Relaxed structures: MgMoFe4

One point defect at a time was put into MgMoFe4: Mg vacancy; Mo-on-Fe antisite; H interstitial. The perfect cell has 24 atoms. Its lattice was held, and the atoms relaxed.

MgMoFe4 (F-43m), spin-polarized, relaxed in r2SCAN (doubtful):
{"group": "F-43m", "cell": {"a": 6.823}, "sites": [["Fe", "16e", 0.1256, 0.1256, 0.3744], ["Mg", "4a", 0, 0, 0], ["Mo", "4d", 0.25, 0.25, 0.75]]}

MgMoFe4 (F-43m), spin-polarized, relaxed in PBEsol (doubtful):
{"group": "F-43m", "cell": {"a": 6.649}, "sites": [["Fe", "16e", 0.1247, 0.1247, 0.3753], ["Mg", "4a", 0, 0, 0], ["Mo", "4d", 0.25, 0.25, 0.75]]}

A neutral Mg vacancy in MgMoFe4 (F-43m), 24-atom cell, spin-polarized, relaxed in r2SCAN (doubtful):
{"group": "P-43m", "cell": {"a": 6.823}, "sites": [["Fe", "4e", 0.3734, 0.3734, 0.3734], ["Fe", "12i", 0.1243, 0.1243, 0.3714], ["Mg", "3c", 0, 0.5, 0.5], ["Mo", "4e", 0.244, 0.244, 0.756]]}

A neutral Mg vacancy in MgMoFe4 (F-43m), 24-atom cell, spin-polarized, relaxed in PBEsol (doubtful):
{"group": "P-43m", "cell": {"a": 6.649}, "sites": [["Fe", "4e", 0.3744, 0.3744, 0.3744], ["Fe", "12i", 0.1229, 0.1229, 0.3714], ["Mg", "3c", 0, 0.5, 0.5], ["Mo", "4e", 0.2385, 0.2385, 0.7615]]}

A neutral Mo-on-Fe antisite in MgMoFe4 (F-43m), 24-atom cell, spin-polarized, relaxed in r2SCAN (doubtful):
{"group": "R3m", "cell": {"a": 9.65, "c": 11.819}, "sites": [["Fe", "9b", 0.0838, 0.1675, 0.7945], ["Fe", "9b", 0.1667, 0.3333, 0.9586], ["Fe", "9b", 0.1694, 0.0847, 0.4548], ["Fe", "18c", 0.0005, 0.25, 0.1243], ["Mg", "3a", 0, 0, 0.9996], ["Mg", "9b", 0.0036, 0.5018, 0.0007], ["Mo", "3a", 0, 0, 0.2478], ["Mo", "3a", 0, 0, 0.6243], ["Mo", "9b", 0.1678, 0.3355, 0.5856]]}

A neutral Mo-on-Fe antisite in MgMoFe4 (F-43m), 24-atom cell, spin-polarized, relaxed in PBEsol (doubtful):
{"group": "R3m", "cell": {"a": 9.403, "c": 11.517}, "sites": [["Fe", "9b", 0.0011, 0.5006, 0.6246], ["Fe", "9b", 0.0848, 0.1696, 0.7937], ["Fe", "9b", 0.17, 0.085, 0.4548], ["Fe", "18c", 0.0844, 0.4172, 0.7917], ["Mg", "3a", 0, 0, 0.0008], ["Mg", "9b", 0.005, 0.5025, 0.0007], ["Mo", "3a", 0, 0, 0.2479], ["Mo", "3a", 0, 0, 0.6236], ["Mo", "9b", 0.1703, 0.3406, 0.5852]]}

A neutral H interstitial in MgMoFe4 (F-43m), 24-atom cell, spin-polarized, relaxed in r2SCAN (doubtful):
25
Lattice="0 6.8234 0 0 0 6.8234 6.8234 0 0" pbc="T T T"
Fe 2.541 0.854 0.862
Fe 0.854 2.541 0.862
Fe 6.005 4.259 0.889
Fe 4.259 6.005 0.889
Mo 5.114 1.689 1.716
Mo 1.689 5.114 1.716
Fe 0.857 0.857 2.561
Fe 2.554 2.554 2.551
Fe 4.267 4.267 2.574
Fe 5.977 5.977 2.551
Mg 3.4 0.001 3.409
Mg 0.001 3.4 3.409
Fe 5.959 0.851 4.262
Fe 4.265 2.548 4.265
Fe 2.548 4.265 4.265
Fe 0.851 5.959 4.262
Mo 5.134 5.134 5.021
Mo 1.695 1.695 5.104
Fe 4.259 0.859 5.966
Fe 5.977 2.537 5.966
Fe 0.859 4.259 5.966
Fe 2.537 5.977 5.966
H 4.716 4.716 6.723
Mg 3.367 3.367 6.818
Mg 6.815 6.815 6.815

A neutral H interstitial in MgMoFe4 (F-43m), 24-atom cell, spin-polarized, relaxed in PBEsol (doubtful):
25
Lattice="0 6.6491 0 0 0 6.6491 6.6491 0 0" pbc="T T T"
Fe 2.481 0.827 0.822
Fe 0.827 2.481 0.822
Fe 5.868 4.128 0.879
Fe 4.128 5.868 0.879
Mo 4.977 1.64 1.673
Mo 1.64 4.977 1.673
Fe 0.829 0.829 2.493
Fe 2.498 2.498 2.485
Fe 4.162 4.162 2.526
Fe 5.832 5.832 2.488
Mg 3.3 0.007 3.322
Mg 0.007 3.3 3.322
Fe 5.819 0.836 4.144
Fe 0.836 5.819 4.144
Fe 4.14 2.477 4.15
Fe 2.477 4.14 4.15
Mo 5.008 5.008 4.854
Mo 1.644 1.644 4.992
Fe 4.146 0.826 5.81
Fe 5.821 2.473 5.813
Fe 0.826 4.146 5.81
Fe 2.473 5.821 5.813
Mg 3.288 3.288 6.643
H 4.635 4.635 6.6
Mg 6.63 6.63 6.642
